Relaxed structures: NaLuPd6O8

In NaLuPd6O8, every Lu atom was replaced by Sc, Dy or Tm. Each began in the structure of NaLuPd6O8, and the atoms and the lattice relaxed within its symmetry.

NaLuPd6O8 (Pm-3), relaxed in PBEsol (VASP):
{"group": "Pm-3", "cell": {"a": 5.704}, "sites": [["Lu", "1a", 0, 0, 0], ["Na", "1b", 0.5, 0.5, 0.5], ["O", "8i", 0.2373, 0.2373, 0.2373], ["Pd", "6g", 0, 0.2491, 0.5]]}

NaDyPd6O8 (Pm-3), spin-polarized, relaxed in PBEsol (VASP):
{"group": "Pm-3", "cell": {"a": 5.721}, "sites": [["Dy", "1a", 0, 0, 0], ["Na", "1b", 0.5, 0.5, 0.5], ["O", "8i", 0.2422, 0.2422, 0.2422], ["Pd", "6g", 0, 0.2508, 0.5]]}
